Crystal record: NiAg2Cu4 (I4mm)

The starting structure is that of Cu (Fm-3m), with 1/7 of the Cu replaced by Ni and 2/7 of the Cu replaced by Ag in one ordered arrangement.

Structure relaxed by PBEsol in the program VASP. Relaxed separately: the machine-learned potential PET-OMat-S.

Computing times, on virtual CPUs of a shared server
Method | k-points | One run
PBEsol (VASP) | 13×13×13 | 4.7 min on 2 CPUs
r2SCAN (VASP) | 13×13×13 | 7.5 min on 8 CPUs
PET-OMat-S | n/a | under 1 s on 1 CPU
One run is the wall time to compute the 7-atom cell from scratch, at fixed geometry with those k-points, plus any analysis of its bands, orbitals and charges, which differs between methods.

The density of states is a broadened average over interpolated bands, and can be 20% or more from the value at the Fermi level itself. The properties listed below are for a state with no moment on Ni.

Property | PBEsol | PET-OMat-S
Formation energy (eV/atom) | 0.057 | 0.057
Volume per atom (Å³) | 12.72 | 13.34
Bulk modulus (GPa) | n/a | 126
Density of states at E_F (states/eV per atom) | 0.36 | n/a

It has no band gap in PBEsol, and the states at the Fermi level are mainly Ni d and Cu d.

At 0 K, PET-OMat-S finds no imaginary vibration in a supercell of 28 atoms. In PBEsol it is unstable against its elements.

The crystal is tetragonal (I4mm). Its primitive cell in extended XYZ format, in Å:
7
Lattice="0 -2.7652 0 -2.7652 0 0 1.3826 -1.3826 -11.649" pbc="T T T"
Ni 0 -2.765 -9.797
Cu -1.383 -1.383 -11.234
Cu -1.383 -1.383 -5.377
Cu 0 -2.765 -6.882
Cu -1.383 -1.383 -8.364
Ag -1.383 -1.383 -1.406
Ag 0 -2.765 -3.537